Relaxed structures: Ti3In

In Ti3In, every Ti atom was replaced by Mg or Sc. Each began in the structure of Ti3In, and the atoms and the lattice relaxed within its symmetry.

Ti3In (P63/mmc), relaxed in vdW-DF-cx (VASP):
{"group": "P6_3/mmc", "cell": {"a": 5.84, "c": 4.74}, "sites": [["In", "2d", "1/3", "2/3", 0.75], ["Ti", "6h", 0.1648, 0.3297, 0.25]]}

Ti3In (P63/mmc), relaxed in r2SCAN-L (VASP):
{"group": "P6_3/mmc", "cell": {"a": 5.904, "c": 4.778}, "sites": [["In", "2d", "1/3", "2/3", 0.75], ["Ti", "6h", 0.1652, 0.3305, 0.25]]}

Ti3In (P63/mmc), relaxed in HISS (our DFT code):
{"group": "P6_3/mmc", "cell": {"a": 5.862, "c": 4.752}, "sites": [["In", "2d", "1/3", "2/3", 0.75], ["Ti", "6h", 0.1678, 0.3356, 0.25]]}

Mg3In (P63/mmc), relaxed in vdW-DF-cx (VASP):
{"group": "P6_3/mmc", "cell": {"a": 6.296, "c": 5.195}, "sites": [["In", "2d", "1/3", "2/3", 0.75], ["Mg", "6h", 0.1667, 0.3335, 0.25]]}

Mg3In (P63/mmc), relaxed in r2SCAN+SOC (our DFT code):
{"group": "P6_3/mmc", "cell": {"a": 6.295, "c": 5.17}, "sites": [["In", "2d", "1/3", "2/3", 0.75], ["Mg", "6h", 0.1666, 0.3332, 0.25]]}

Mg3In (P63/mmc), relaxed in r2SCAN-L (VASP):
{"group": "P6_3/mmc", "cell": {"a": 6.257, "c": 5.164}, "sites": [["In", "2d", "1/3", "2/3", 0.75], ["Mg", "6h", 0.1659, 0.3319, 0.25]]}

Mg3In (P63/mmc), relaxed in HISS (our DFT code):
{"group": "P6_3/mmc", "cell": {"a": 6.386, "c": 5.079}, "sites": [["In", "2d", "1/3", "2/3", 0.75], ["Mg", "6h", 0.1662, 0.3324, 0.25]]}

Sc3In (P63/mmc), relaxed in r2SCAN (our DFT code):
{"group": "P6_3/mmc", "cell": {"a": 6.435, "c": 5.179}, "sites": [["In", "2d", "1/3", "2/3", 0.75], ["Sc", "6h", 0.1687, 0.3374, 0.25]]}

Sc3In (P63/mmc), relaxed in PBEsol (our DFT code):
{"group": "P6_3/mmc", "cell": {"a": 6.342, "c": 5.126}, "sites": [["In", "2d", "1/3", "2/3", 0.75], ["Sc", "6h", 0.1689, 0.3377, 0.25]]}

Sc3In (P63/mmc), relaxed in vdW-DF-cx (VASP):
{"group": "P6_3/mmc", "cell": {"a": 6.344, "c": 5.136}, "sites": [["In", "2d", "1/3", "2/3", 0.75], ["Sc", "6h", 0.1687, 0.3375, 0.25]]}

Sc3In (P63/mmc), relaxed in r2SCAN+SOC (our DFT code):
{"group": "P6_3/mmc", "cell": {"a": 6.435, "c": 5.177}, "sites": [["In", "2d", "1/3", "2/3", 0.75], ["Sc", "6h", 0.1687, 0.3374, 0.25]]}

Sc3In (P63/mmc), relaxed in r2SCAN-L (VASP):
{"group": "P6_3/mmc", "cell": {"a": 6.419, "c": 5.177}, "sites": [["In", "2d", "1/3", "2/3", 0.75], ["Sc", "6h", 0.1682, 0.3363, 0.25]]}

Sc3In (P63/mmc), relaxed in HSE06 (our DFT code):
{"group": "P6_3/mmc", "cell": {"a": 6.468, "c": 5.177}, "sites": [["In", "2d", "1/3", "2/3", 0.75], ["Sc", "6h", 0.1679, 0.3359, 0.25]]}

Sc3In (P63/mmc), relaxed in HISS (our DFT code):
{"group": "P6_3/mmc", "cell": {"a": 6.467, "c": 5.182}, "sites": [["In", "2d", "1/3", "2/3", 0.75], ["Sc", "6h", 0.1682, 0.3363, 0.25]]}

Mg3In (P63/mmc), held on the lattice of Ti3In, relaxed in r2SCAN (our DFT code):
{"group": "P6_3/mmc", "cell": {"a": 5.9, "c": 4.77}, "sites": [["In", "2d", "1/3", "2/3", 0.75], ["Mg", "6h", 0.1659, 0.3318, 0.25]]}

Mg3In (P63/mmc), held on the lattice of Ti3In, relaxed in PBEsol (our DFT code):
{"group": "P6_3/mmc", "cell": {"a": 5.836, "c": 4.734}, "sites": [["In", "2d", "1/3", "2/3", 0.75], ["Mg", "6h", 0.166, 0.3319, 0.25]]}

Mg3In (P63/mmc), held on the lattice of Ti3In, relaxed in vdW-DF-cx (VASP):
{"group": "P6_3/mmc", "cell": {"a": 5.84, "c": 4.74}, "sites": [["In", "2d", "1/3", "2/3", 0.75], ["Mg", "6h", 0.1659, 0.3318, 0.25]]}

Mg3In (P63/mmc), held on the lattice of Ti3In, relaxed in r2SCAN+SOC (our DFT code):
{"group": "P6_3/mmc", "cell": {"a": 5.899, "c": 4.769}, "sites": [["In", "2d", "1/3", "2/3", 0.75], ["Mg", "6h", 0.1659, 0.3318, 0.25]]}

Mg3In (P63/mmc), held on the lattice of Ti3In, relaxed in r2SCAN-L (VASP):
{"group": "P6_3/mmc", "cell": {"a": 5.904, "c": 4.778}, "sites": [["In", "2d", "1/3", "2/3", 0.75], ["Mg", "6h", 0.1654, 0.3307, 0.25]]}

Mg3In (P63/mmc), held on the lattice of Ti3In, relaxed in HSE06 (our DFT code):
{"group": "P6_3/mmc", "cell": {"a": 5.887, "c": 4.755}, "sites": [["In", "2d", "1/3", "2/3", 0.75], ["Mg", "6h", 0.1657, 0.3313, 0.25]]}

Mg3In (P63/mmc), held on the lattice of Ti3In, relaxed in HISS (our DFT code):
{"group": "P6_3/mmc", "cell": {"a": 5.862, "c": 4.753}, "sites": [["In", "2d", "1/3", "2/3", 0.75], ["Mg", "6h", 0.1657, 0.3314, 0.25]]}
